Relaxed structures: InGaAs2

A uniaxial stress strained InGaAs2 along [001]. Positive strain is tensile. The atoms and the rest of the lattice relaxed, so that the only stress is the imposed one.

InGaAs2 (P-4m2), relaxed in SCAN+rVV10 (VASP):
{"group": "P-4m2", "cell": {"a": 4.144, "c": 5.877}, "sites": [["As", "2g", 0, 0.5, 0.2692], ["Ga", "1c", 0.5, 0.5, 0.5], ["In", "1a", 0, 0, 0]]}

InGaAs2 (P-4m2), relaxed in MS2 (VASP):
{"group": "P-4m2", "cell": {"a": 4.146, "c": 5.898}, "sites": [["As", "2g", 0, 0.5, 0.2702], ["Ga", "1c", 0.5, 0.5, 0.5], ["In", "1a", 0, 0, 0]]}

InGaAs2 (P-4m2), relaxed in HSE06 (VASP):
{"group": "P-4m2", "cell": {"a": 4.155, "c": 5.922}, "sites": [["As", "2g", 0, 0.5, 0.2691], ["Ga", "1c", 0.5, 0.5, 0.5], ["In", "1a", 0, 0, 0]]}

InGaAs2 (P-4m2), +1% uniaxial strain along [001], relaxed in r2SCAN (VASP):
{"group": "P-4m2", "cell": {"a": 4.141, "c": 5.977}, "sites": [["As", "2g", 0, 0.5, 0.2698], ["Ga", "1c", 0.5, 0.5, 0.5], ["In", "1a", 0, 0, 0]]}

InGaAs2 (P-4m2), +1% uniaxial strain along [001], relaxed in PBEsol (VASP):
{"group": "P-4m2", "cell": {"a": 4.134, "c": 5.962}, "sites": [["As", "2g", 0, 0.5, 0.2696], ["Ga", "1c", 0.5, 0.5, 0.5], ["In", "1a", 0, 0, 0]]}

InGaAs2 (P-4m2), +1% uniaxial strain along [001], relaxed in SCAN+rVV10 (VASP):
{"group": "P-4m2", "cell": {"a": 4.133, "c": 5.935}, "sites": [["As", "2g", 0, 0.5, 0.2693], ["Ga", "1c", 0.5, 0.5, 0.5], ["In", "1a", 0, 0, 0]]}

InGaAs2 (P-4m2), +1% uniaxial strain along [001], relaxed in MS2 (VASP):
{"group": "P-4m2", "cell": {"a": 4.131, "c": 5.957}, "sites": [["As", "2g", 0, 0.5, 0.2701], ["Ga", "1c", 0.5, 0.5, 0.5], ["In", "1a", 0, 0, 0]]}

InGaAs2 (P-4m2), +1% uniaxial strain along [001], relaxed in HSE06 (VASP):
{"group": "P-4m2", "cell": {"a": 4.142, "c": 5.981}, "sites": [["As", "2g", 0, 0.5, 0.269], ["Ga", "1c", 0.5, 0.5, 0.5], ["In", "1a", 0, 0, 0]]}

InGaAs2 (P-4m2), +2% uniaxial strain along [001], relaxed in r2SCAN (VASP):
{"group": "P-4m2", "cell": {"a": 4.128, "c": 6.036}, "sites": [["As", "2g", 0, 0.5, 0.2697], ["Ga", "1c", 0.5, 0.5, 0.5], ["In", "1a", 0, 0, 0]]}

InGaAs2 (P-4m2), +2% uniaxial strain along [001], relaxed in PBEsol (VASP):
{"group": "P-4m2", "cell": {"a": 4.12, "c": 6.021}, "sites": [["As", "2g", 0, 0.5, 0.2695], ["Ga", "1c", 0.5, 0.5, 0.5], ["In", "1a", 0, 0, 0]]}

InGaAs2 (P-4m2), +2% uniaxial strain along [001], relaxed in SCAN+rVV10 (VASP):
{"group": "P-4m2", "cell": {"a": 4.118, "c": 5.994}, "sites": [["As", "2g", 0, 0.5, 0.2692], ["Ga", "1c", 0.5, 0.5, 0.5], ["In", "1a", 0, 0, 0]]}

InGaAs2 (P-4m2), +2% uniaxial strain along [001], relaxed in MS2 (VASP):
{"group": "P-4m2", "cell": {"a": 4.116, "c": 6.016}, "sites": [["As", "2g", 0, 0.5, 0.27], ["Ga", "1c", 0.5, 0.5, 0.5], ["In", "1a", 0, 0, 0]]}

InGaAs2 (P-4m2), +2% uniaxial strain along [001], relaxed in HSE06 (VASP):
{"group": "P-4m2", "cell": {"a": 4.129, "c": 6.04}, "sites": [["As", "2g", 0, 0.5, 0.2689], ["Ga", "1c", 0.5, 0.5, 0.5], ["In", "1a", 0, 0, 0]]}

InGaAs2 (P-4m2), +3% uniaxial strain along [001], relaxed in r2SCAN (VASP):
{"group": "P-4m2", "cell": {"a": 4.115, "c": 6.096}, "sites": [["As", "2g", 0, 0.5, 0.2696], ["Ga", "1c", 0.5, 0.5, 0.5], ["In", "1a", 0, 0, 0]]}

InGaAs2 (P-4m2), +3% uniaxial strain along [001], relaxed in PBEsol (VASP):
{"group": "P-4m2", "cell": {"a": 4.107, "c": 6.08}, "sites": [["As", "2g", 0, 0.5, 0.2694], ["Ga", "1c", 0.5, 0.5, 0.5], ["In", "1a", 0, 0, 0]]}

InGaAs2 (P-4m2), +3% uniaxial strain along [001], relaxed in SCAN+rVV10 (VASP):
{"group": "P-4m2", "cell": {"a": 4.105, "c": 6.053}, "sites": [["As", "2g", 0, 0.5, 0.2691], ["Ga", "1c", 0.5, 0.5, 0.5], ["In", "1a", 0, 0, 0]]}

InGaAs2 (P-4m2), +3% uniaxial strain along [001], relaxed in MS2 (VASP):
{"group": "P-4m2", "cell": {"a": 4.1, "c": 6.075}, "sites": [["As", "2g", 0, 0.5, 0.2698], ["Ga", "1c", 0.5, 0.5, 0.5], ["In", "1a", 0, 0, 0]]}

InGaAs2 (P-4m2), +3% uniaxial strain along [001], relaxed in HSE06 (VASP):
{"group": "P-4m2", "cell": {"a": 4.117, "c": 6.099}, "sites": [["As", "2g", 0, 0.5, 0.2688], ["Ga", "1c", 0.5, 0.5, 0.5], ["In", "1a", 0, 0, 0]]}

InGaAs2 (P-4m2), +3% uniaxial strain along [001], other dimensions held, relaxed in r2SCAN (VASP):
{"group": "P-4m2", "cell": {"a": 4.155, "c": 6.096}, "sites": [["As", "2g", 0, 0.5, 0.2694], ["Ga", "1c", 0.5, 0.5, 0.5], ["In", "1a", 0, 0, 0]]}

InGaAs2 (P-4m2), +3% uniaxial strain along [001], other dimensions held, relaxed in PBEsol (VASP):
{"group": "P-4m2", "cell": {"a": 4.148, "c": 6.08}, "sites": [["As", "2g", 0, 0.5, 0.2692], ["Ga", "1c", 0.5, 0.5, 0.5], ["In", "1a", 0, 0, 0]]}

InGaAs2 (P-4m2), +3% uniaxial strain along [001], other dimensions held, relaxed in SCAN+rVV10 (VASP):
{"group": "P-4m2", "cell": {"a": 4.144, "c": 6.053}, "sites": [["As", "2g", 0, 0.5, 0.2689], ["Ga", "1c", 0.5, 0.5, 0.5], ["In", "1a", 0, 0, 0]]}

InGaAs2 (P-4m2), +3% uniaxial strain along [001], other dimensions held, relaxed in MS2 (VASP):
{"group": "P-4m2", "cell": {"a": 4.146, "c": 6.075}, "sites": [["As", "2g", 0, 0.5, 0.2697], ["Ga", "1c", 0.5, 0.5, 0.5], ["In", "1a", 0, 0, 0]]}

InGaAs2 (P-4m2), +3% uniaxial strain along [001], other dimensions held, relaxed in HSE06 (VASP):
{"group": "P-4m2", "cell": {"a": 4.155, "c": 6.099}, "sites": [["As", "2g", 0, 0.5, 0.2686], ["Ga", "1c", 0.5, 0.5, 0.5], ["In", "1a", 0, 0, 0]]}
